Relaxed structures: BaPtNiAl5

In BaPtNiAl5, every Pt atom was replaced by Pd or Ag. Each began in the structure of BaPtNiAl5, and the atoms and the lattice relaxed within its symmetry.

BaPtNiAl5 (Imm2), relaxed in PBEsol (VASP):
{"group": "Imm2", "cell": {"a": 4.102, "b": 7.184, "c": 10.179}, "sites": [["Al", "2b", 0, 0.5, 0.99], ["Al", "4d", 0, 0.1833, 0.3345], ["Al", "4d", 0, 0.1964, 0.6624], ["Ba", "2a", 0, 0, 0.9998], ["Ni", "2b", 0, 0.5, 0.7681], ["Pt", "2b", 0, 0.5, 0.2262]]}

BaPtNiAl5 (Imm2), relaxed in BEEF-vdW (VASP):
{"group": "Imm2", "cell": {"a": 4.147, "b": 7.278, "c": 10.242}, "sites": [["Al", "2b", 0, 0.5, 0.9899], ["Al", "4d", 0, 0.1825, 0.3364], ["Al", "4d", 0, 0.1952, 0.6605], ["Ba", "2a", 0, 0, 0.0005], ["Ni", "2b", 0, 0.5, 0.7664], ["Pt", "2b", 0, 0.5, 0.2275]]}

BaPdNiAl5 (Imm2), relaxed in PBEsol (VASP):
{"group": "Imm2", "cell": {"a": 4.098, "b": 7.206, "c": 10.123}, "sites": [["Al", "2b", 0, 0.5, 0.9915], ["Al", "4d", 0, 0.1821, 0.335], ["Al", "4d", 0, 0.1957, 0.6604], ["Ba", "2a", 0, 0, 0.0003], ["Ni", "2b", 0, 0.5, 0.7674], ["Pd", "2b", 0, 0.5, 0.2281]]}

BaPdNiAl5 (Imm2), relaxed in BEEF-vdW (VASP):
{"group": "Imm2", "cell": {"a": 4.144, "b": 7.316, "c": 10.182}, "sites": [["Al", "2b", 0, 0.5, 0.9915], ["Al", "4d", 0, 0.1808, 0.3371], ["Al", "4d", 0, 0.1946, 0.6581], ["Ba", "2a", 0, 0, 0.0006], ["Ni", "2b", 0, 0.5, 0.7655], ["Pd", "2b", 0, 0.5, 0.2301]]}

BaAgNiAl5 (Imm2), relaxed in PBEsol (VASP):
{"group": "Imm2", "cell": {"a": 4.124, "b": 7.321, "c": 10.105}, "sites": [["Ag", "2b", 0, 0.5, 0.2362], ["Al", "2b", 0, 0.5, 0.9906], ["Al", "4d", 0, 0.1769, 0.3386], ["Al", "4d", 0, 0.2002, 0.6538], ["Ba", "2a", 0, 0, 0.0005], ["Ni", "2b", 0, 0.5, 0.7657]]}

BaAgNiAl5 (Imm2), relaxed in BEEF-vdW (VASP):
{"group": "Imm2", "cell": {"a": 4.174, "b": 7.441, "c": 10.185}, "sites": [["Ag", "2b", 0, 0.5, 0.2392], ["Al", "2b", 0, 0.5, 0.9905], ["Al", "4d", 0, 0.1753, 0.3412], ["Al", "4d", 0, 0.1987, 0.6503], ["Ba", "2a", 0, 0, 0.0015], ["Ni", "2b", 0, 0.5, 0.7638]]}
